Relaxed structures: Ca3Ga3Si2TaO14

In Ca3Ga3Si2TaO14, every Ga atom was replaced by Sc or In. Each began in the structure of Ca3Ga3Si2TaO14, and the atoms and the lattice relaxed within its symmetry.

Ca3Ga3Si2TaO14 (P321), relaxed in HSE06 (VASP):
{"group": "P321", "cell": {"a": 8.139, "c": 4.984}, "sites": [["Ca", "3e", 0, 0.4225, 0], ["Ga", "3f", 0, 0.7437, 0.5], ["O", "2d", "1/3", "2/3", 0.2307], ["O", "6g", 0.0862, 0.2243, 0.2353], ["O", "6g", 0.1552, 0.6775, 0.6883], ["Si", "2d", "1/3", "2/3", 0.5507], ["Ta", "1a", 0, 0, 0]]}

Ca3Ga3Si2TaO14 (P321), relaxed in PBEsol (VASP):
{"group": "P321", "cell": {"a": 8.093, "c": 4.978}, "sites": [["Ca", "3e", 0, 0.4238, 0], ["Ga", "3f", 0, 0.7462, 0.5], ["O", "2d", "1/3", "2/3", 0.2278], ["O", "6g", 0.0821, 0.2253, 0.2366], ["O", "6g", 0.1542, 0.6785, 0.6929], ["Si", "2d", "1/3", "2/3", 0.5509], ["Ta", "1a", 0, 0, 0]]}

Ca3Ga3Si2TaO14 (P321), relaxed in r2SCAN (VASP):
{"group": "P321", "cell": {"a": 8.119, "c": 4.993}, "sites": [["Ca", "3e", 0, 0.4242, 0], ["Ga", "3f", 0, 0.7454, 0.5], ["O", "2d", "1/3", "2/3", 0.2305], ["O", "6g", 0.0839, 0.225, 0.236], ["O", "6g", 0.1559, 0.6795, 0.6898], ["Si", "2d", "1/3", "2/3", 0.5509], ["Ta", "1a", 0, 0, 0]]}

Ca3Sc3Si2TaO14 (P321), unstable to distortion according to a learned potential, relaxed in PBEsol (VASP):
{"group": "P321", "cell": {"a": 8.146, "c": 5.169}, "sites": [["Ca", "3e", 0, 0.4239, 0], ["O", "2d", "1/3", "2/3", 0.2551], ["O", "6g", 0.0389, 0.2048, 0.2428], ["O", "6g", 0.1473, 0.6661, 0.7001], ["Sc", "3f", 0, 0.7622, 0.5], ["Si", "2d", "1/3", "2/3", 0.5695], ["Ta", "1a", 0, 0, 0]]}

Ca3Sc3Si2TaO14 (P321), unstable to distortion according to a learned potential, relaxed in r2SCAN (VASP):
{"group": "P321", "cell": {"a": 8.181, "c": 5.193}, "sites": [["Ca", "3e", 0, 0.4241, 0], ["O", "2d", "1/3", "2/3", 0.259], ["O", "6g", 0.0399, 0.2045, 0.242], ["O", "6g", 0.1493, 0.6672, 0.6986], ["Sc", "3f", 0, 0.7615, 0.5], ["Si", "2d", "1/3", "2/3", 0.5703], ["Ta", "1a", 0, 0, 0]]}

Ca3In3Si2TaO14 (P321), unstable to distortion according to a learned potential, relaxed in PBEsol (VASP):
{"group": "P321", "cell": {"a": 8.278, "c": 5.234}, "sites": [["Ca", "3e", 0, 0.4204, 0], ["In", "3f", 0, 0.7541, 0.5], ["O", "2d", "1/3", "2/3", 0.2679], ["O", "6g", 0.047, 0.2096, 0.2328], ["O", "6g", 0.1497, 0.6624, 0.7123], ["Si", "2d", "1/3", "2/3", 0.5768], ["Ta", "1a", 0, 0, 0]]}

Ca3In3Si2TaO14 (P321), unstable to distortion according to a learned potential, relaxed in r2SCAN (VASP):
{"group": "P321", "cell": {"a": 8.301, "c": 5.25}, "sites": [["Ca", "3e", 0, 0.4205, 0], ["In", "3f", 0, 0.7535, 0.5], ["O", "2d", "1/3", "2/3", 0.2714], ["O", "6g", 0.0488, 0.2094, 0.2328], ["O", "6g", 0.1515, 0.6641, 0.7104], ["Si", "2d", "1/3", "2/3", 0.5779], ["Ta", "1a", 0, 0, 0]]}

Ca3In3Si2TaO14 (P321), held on the lattice of Ca3Ga3Si2TaO14, relaxed in HSE06 (VASP):
{"group": "P321", "cell": {"a": 8.139, "c": 4.984}, "sites": [["Ca", "3e", 0, 0.4204, 0], ["In", "3f", 0, 0.753, 0.5], ["O", "2d", "1/3", "2/3", 0.2618], ["O", "6g", 0.0424, 0.2095, 0.2383], ["O", "6g", 0.1526, 0.6678, 0.7208], ["Si", "2d", "1/3", "2/3", 0.5816], ["Ta", "1a", 0, 0, 0]]}

Ca3In3Si2TaO14 (P321), held on the lattice of Ca3Ga3Si2TaO14, relaxed in PBEsol (VASP):
{"group": "P321", "cell": {"a": 8.093, "c": 4.978}, "sites": [["Ca", "3e", 0, 0.4212, 0], ["In", "3f", 0, 0.7542, 0.5], ["O", "2d", "1/3", "2/3", 0.2583], ["O", "6g", 0.039, 0.2101, 0.2391], ["O", "6g", 0.1518, 0.6686, 0.7254], ["Si", "2d", "1/3", "2/3", 0.5811], ["Ta", "1a", 0, 0, 0]]}

Ca3In3Si2TaO14 (P321), held on the lattice of Ca3Ga3Si2TaO14, relaxed in r2SCAN (VASP):
{"group": "P321", "cell": {"a": 8.119, "c": 4.993}, "sites": [["Ca", "3e", 0, 0.4213, 0], ["In", "3f", 0, 0.7537, 0.5], ["O", "2d", "1/3", "2/3", 0.2621], ["O", "6g", 0.0404, 0.2097, 0.2391], ["O", "6g", 0.1533, 0.6696, 0.7231], ["Si", "2d", "1/3", "2/3", 0.5824], ["Ta", "1a", 0, 0, 0]]}
